Relaxed structures: MgZn3O4

In MgZn3O4, one Zn atom in 12 (site 1 of 2) was replaced by Cu or Ga. All runs used one cell of 32 atoms, in which the atoms and the lattice relaxed.

Cu substituting for Zn (site 1 of 2) in MgZn3O4 (Amm2), 1 in 12, spin-polarized, relaxed in PBE (VASP):
{"group": "Cmm2", "cell": {"a": 6.568, "b": 13.132, "c": 9.131}, "sites": [["Cu", "2b", 0, 0.5, 0.5075], ["Mg", "2a", 0, 0, 0.9987], ["Mg", "2b", 0, 0.5, 0.999], ["Mg", "4e", 0, 0.2488, 0.4976], ["O", "4c", 0.25, 0.25, 0.3769], ["O", "4c", 0.25, 0.25, 0.8763], ["O", "4d", 0.2495, 0, 0.3792], ["O", "4d", 0.2496, 0.5, 0.8772], ["O", "4e", 0, 0.1231, 0.1256], ["O", "4e", 0, 0.1264, 0.6252], ["O", "4e", 0, 0.3708, 0.6234], ["O", "4e", 0, 0.3767, 0.1249], ["Zn", "2a", 0, 0, 0.504], ["Zn", "4e", 0, 0.2497, 0.003], ["Zn", "8f", 0.2491, 0.3758, 0.7498], ["Zn", "8f", 0.2491, 0.3749, 0.2519]]}

Ga substituting for Zn (site 1 of 2) in MgZn3O4 (Amm2), 1 in 12, relaxed in PBE (VASP):
{"group": "Cmm2", "cell": {"a": 6.573, "b": 13.117, "c": 9.218}, "sites": [["Ga", "2b", 0, 0.5, 0.5009], ["Mg", "2a", 0, 0, 0.0005], ["Mg", "2b", 0, 0.5, 0.0001], ["Mg", "4e", 0, 0.2501, 0.4989], ["O", "4c", 0.25, 0.25, 0.3798], ["O", "4c", 0.25, 0.25, 0.8741], ["O", "4d", 0.239, 0.5, 0.3825], ["O", "4d", 0.2499, 0.5, 0.8788], ["O", "4e", 0, 0.1229, 0.127], ["O", "4e", 0, 0.1273, 0.6242], ["O", "4e", 0, 0.3762, 0.1249], ["O", "4e", 0, 0.3802, 0.618], ["Zn", "2a", 0, 0, 0.5052], ["Zn", "4e", 0, 0.2495, 0.0018], ["Zn", "8f", 0.2472, 0.1236, 0.7525], ["Zn", "8f", 0.2493, 0.3723, 0.2496]]}
